Relaxed structures: Ru4IrNi2

The amount of Mn in Ru4IrNi2 was varied, by putting it in place of one Ni atom (site 4 of 4) in cells of 56 and 14 atoms. In each cell the atoms and the lattice relaxed.

Ru4IrNi2 (P3m1), relaxed in HSE12:
{"group": "P3m1", "cell": {"a": 2.664, "c": 28.695}, "sites": [["Ir", "1b", "1/3", "2/3", 0.0359], ["Ir", "1c", "2/3", "1/3", 0.6831], ["Ni", "1b", "1/3", "2/3", 0.3175], ["Ni", "1c", "2/3", "1/3", 0.1055], ["Ni", "1c", "2/3", "1/3", 0.8275], ["Ni", "1c", "2/3", "1/3", 0.9647], ["Ru", "1b", "1/3", "2/3", 0.1764], ["Ru", "1b", "1/3", "2/3", 0.4601], ["Ru", "1b", "1/3", "2/3", 0.6069], ["Ru", "1b", "1/3", "2/3", 0.757], ["Ru", "1b", "1/3", "2/3", 0.8966], ["Ru", "1c", "2/3", "1/3", 0.2467], ["Ru", "1c", "2/3", "1/3", 0.3884], ["Ru", "1c", "2/3", "1/3", 0.5338]]}

Ru4IrNi2 (P3m1), relaxed in HSE06:
{"group": "P3m1", "cell": {"a": 2.669, "c": 28.777}, "sites": [["Ir", "1b", "1/3", "2/3", 0.0358], ["Ir", "1c", "2/3", "1/3", 0.683], ["Ni", "1b", "1/3", "2/3", 0.3175], ["Ni", "1c", "2/3", "1/3", 0.1056], ["Ni", "1c", "2/3", "1/3", 0.8276], ["Ni", "1c", "2/3", "1/3", 0.9647], ["Ru", "1b", "1/3", "2/3", 0.1763], ["Ru", "1b", "1/3", "2/3", 0.4601], ["Ru", "1b", "1/3", "2/3", 0.6069], ["Ru", "1b", "1/3", "2/3", 0.757], ["Ru", "1b", "1/3", "2/3", 0.8966], ["Ru", "1c", "2/3", "1/3", 0.2468], ["Ru", "1c", "2/3", "1/3", 0.3883], ["Ru", "1c", "2/3", "1/3", 0.5338]]}

Mn substituting for Ni (site 4 of 4) in Ru4IrNi2 (P3m1), 6.25% Mn, spin-polarized, relaxed in PBEsol:
{"group": "P3m1", "cell": {"a": 5.336, "c": 28.966}, "sites": [["Ir", "1a", 0, 0, 0.683], ["Ir", "1b", "1/3", "2/3", 0.0357], ["Ir", "3d", 0.3346, 0.1673, 0.0351], ["Ir", "3d", 0.5001, 0.0003, 0.683], ["Mn", "1a", 0, 0, 0.9644], ["Ni", "1a", 0, 0, 0.106], ["Ni", "1a", 0, 0, 0.8273], ["Ni", "1b", "1/3", "2/3", 0.3175], ["Ni", "3d", 0.0007, 0.5004, 0.9646], ["Ni", "3d", 0.0008, 0.5004, 0.1063], ["Ni", "3d", 0.0014, 0.5007, 0.827], ["Ni", "3d", 0.3335, 0.1667, 0.3176], ["Ru", "1a", 0, 0, 0.2473], ["Ru", "1a", 0, 0, 0.3879], ["Ru", "1a", 0, 0, 0.5338], ["Ru", "1b", "1/3", "2/3", 0.1764], ["Ru", "1b", "1/3", "2/3", 0.4602], ["Ru", "1b", "1/3", "2/3", 0.6075], ["Ru", "1b", "1/3", "2/3", 0.7569], ["Ru", "1b", "1/3", "2/3", 0.8963], ["Ru", "3d", 0.3334, 0.1667, 0.1761], ["Ru", "3d", 0.3334, 0.1667, 0.6075], ["Ru", "3d", 0.3335, 0.1667, 0.4602], ["Ru", "3d", 0.3336, 0.1668, 0.7573], ["Ru", "3d", 0.3347, 0.1673, 0.8964], ["Ru", "3d", 0.5, 0, 0.5338], ["Ru", "3d", 0.5, 0, 0.3879], ["Ru", "3d", 0.5002, 0.0004, 0.2472]]}

Mn substituting for Ni (site 4 of 4) in Ru4IrNi2 (P3m1), 25% Mn, relaxed in PBEsol:
14
Lattice="2.6623 0 0 -1.3312 2.3057 0 0 0 29.0148" pbc="T T T"
Ir 0 1.537 0.974
Ni 1.331 0.769 3.084
Ru 0 1.537 5.113
Ru 1.331 0.769 7.173
Ni 0 1.537 9.215
Ru 1.331 0.769 11.253
Ru 0 1.537 13.352
Ru 1.331 0.769 15.489
Ru 0 1.537 17.624
Ir 1.331 0.769 19.816
Ru 0 1.537 21.972
Ni 1.331 0.769 23.99
Ru 0 1.537 26.06
Mn 1.331 0.769 27.989

Mn substituting for Ni (site 4 of 4) in Ru4IrNi2 (P3m1), 25% Mn, relaxed in HSE12:
14
Lattice="2.6571 0 0 -1.3285 2.3011 0 0 0 28.7849" pbc="T T T"
Ir 0 1.534 0.958
Ni 1.329 0.767 3.092
Ru 0 1.534 5.086
Ru 1.329 0.767 7.109
Ni 0 1.534 9.137
Ru 1.329 0.767 11.183
Ru 0 1.534 13.245
Ru 1.329 0.767 15.36
Ru 0 1.534 17.463
Ir 1.329 0.767 19.645
Ru 0 1.534 21.786
Ni 1.329 0.767 23.773
Ru 0 1.534 25.884
Mn 1.329 0.767 27.774

Mn substituting for Ni (site 4 of 4) in Ru4IrNi2 (P3m1), 25% Mn, relaxed in HSE06:
14
Lattice="2.6624 0 0 -1.3312 2.3057 0 0 0 28.8618" pbc="T T T"
Ir 0 1.537 0.961
Ni 1.331 0.769 3.091
Ru 0 1.537 5.097
Ru 1.331 0.769 7.13
Ni 0 1.537 9.163
Ru 1.331 0.769 11.21
Ru 0 1.537 13.28
Ru 1.331 0.769 15.404
Ru 0 1.537 17.511
Ir 1.331 0.769 19.699
Ru 0 1.537 21.844
Ni 1.331 0.769 23.843
Ru 0 1.537 25.95
Mn 1.331 0.769 27.849
